Fe2AlO4 (R3m)

The starting structure is Materials Project mp-505623.

Method
VASP relaxed the atoms and the lattice in PBE+U, with PBE PAW potentials (O, Al, Fe_pv), a 520 eV cutoff, Gaussian smearing of 0.05 eV, U = 5.3 eV on Fe d and 5×5×5 k-points along the computed cell's own vectors. r2SCAN was run once at that geometry, with no U, from the same starting spins. The spins are collinear and spin–orbit coupling is left out, so no moment has an orbital part. An atom's moment is the part within a sphere round it, so the atoms' moments needn't add up to the cell's. In a test, such moments on V to Ni lay typically 0.2 to 0.4 μB from measured ordered moments. In a test, a search of spin orders like the one below ended with antiparallel spins for three in four known antiferromagnets, and with parallel ones for seven in eight ferromagnets.

Computing times, on virtual CPUs of a shared Intel Xeon server
Method | k-points | Work | Runs | Total CPU time
PBE+U (VASP) | 5×5×5 | 1 cell of 28 atoms, relaxed | 29 | 53 h
r2SCAN (VASP) | 5×5×5 | 1 cell of 28 atoms, fixed geometry | 1 | 1.8 h
A total includes any relaxation, mostly from another method's geometry, and further runs for band edges, spin states, other properties or references, whose cells and meshes can differ.

The relaxed crystal lies within 0.1 Å of the higher symmetry R-3m. In a test of crystals so near a higher symmetry, about one in twenty had stopped over 1 meV per atom short of its minimum. The PBE+U formation energy is against the pure elements, each relaxed by the same method but with no U on Fe. It includes the fitted corrections of Wang et al. (2021) that the Materials Project uses: −0.687 eV for each O and −2.256 eV for each Fe. In a test on known compounds, such values lay typically 0.05 eV per atom from measured enthalpies, and over 0.18 in one case of ten. It doesn't show whether the crystal is stable against other compounds.

Structure
The crystal is trigonal (R3m). Its 28-atom cell in fractional coordinates:
a, b, c = 5.899, 5.899, 10.356 Å; α, β, γ = 90°, 73.45°, 60°
O 0.8671 0.8177 0.4481
O 0.3729 0.8135 0.4406
O 0.8838 0.5581 0.1768
O 0.3813 0.5581 0.1768
O 0.3696 0.3152 0.4481
O 0.8671 0.3152 0.4481
O 0.8774 0.0613 0.184
O 0.3813 0.0606 0.1768
O 0.8744 0.3156 0.9356
O 0.3783 0.3109 0.9326
O 0.8701 0.0649 0.6903
O 0.3746 0.0649 0.6903
O 0.38 0.81 0.9356
O 0.8744 0.81 0.9356
O 0.8734 0.5633 0.6899
O 0.3746 0.5604 0.6903
Al 0.2538 0.3731 0.1193
Al 0.9983 0.0008 0.0025
Al 0.2519 0.8741 0.6222
Al 0.9979 0.501 0.5031
Fe 0.6252 0.4379 0.3117
Fe 0.6174 0.6913 0.0738
Fe 0.1262 0.9369 0.3117
Fe 0.6252 0.9369 0.3117
Fe 0.6259 0.9353 0.8129
Fe 0.6296 0.1852 0.5556
Fe 0.1224 0.4388 0.8129
Fe 0.6259 0.4388 0.8129

Spin moments in μB, in the same order of atoms:
PBE+U: 0.06 −0.08 −0.15 −0.15 0.06 0.06 −0.08 −0.15 0.07 0.18 0.18 0.18 0.07 0.07 0.18 0.18 −0.01 0.00 0.01 0.01 −3.74 −4.27 −3.74 −3.74 4.16 4.30 4.16 4.16
r2SCAN: −0.03 −0.18 −0.20 −0.20 −0.03 −0.03 −0.18 −0.20 0.10 0.22 0.22 0.22 0.10 0.10 0.22 0.22 −0.01 0.00 0.01 0.01 −3.82 −3.96 −3.82 −3.82 3.98 3.99 3.98 3.98

Results
Property | Method and value
Net spin moment of the 28-atom cell | PBE+U gives 2.00 μB, r2SCAN gives 0.95 μB
Formation energy | PBE+U gives −2.225 eV/atom
Volume | PBE+U gives 10.52 Å³ per atom

In PBE+U the state given has antiparallel spins that don't cancel, and a gap at the computed k-points. Its spins started with sizes of 5 μB on Fe. The cell was doubled to hold this order. The crystal was first relaxed from a start with parallel spins, and two other patterns of signs were then tried at that geometry. The lower lay 15 meV per atom of Fe below the first state, so it was relaxed in its turn and is the one given. The first had parallel spins, with a net moment of 36.00 μB for this cell. An order that wasn't tried may lie lower. The relaxation kept the symmetry of the atoms and their starting spins. Any distortions of under 0.02 Å were then averaged out. The crystal started in the space group Fd-3m and ended in R3m. That change may belong to this one state at 0 K, and need not be seen in a sample. r2SCAN reached another spin state than PBE+U did.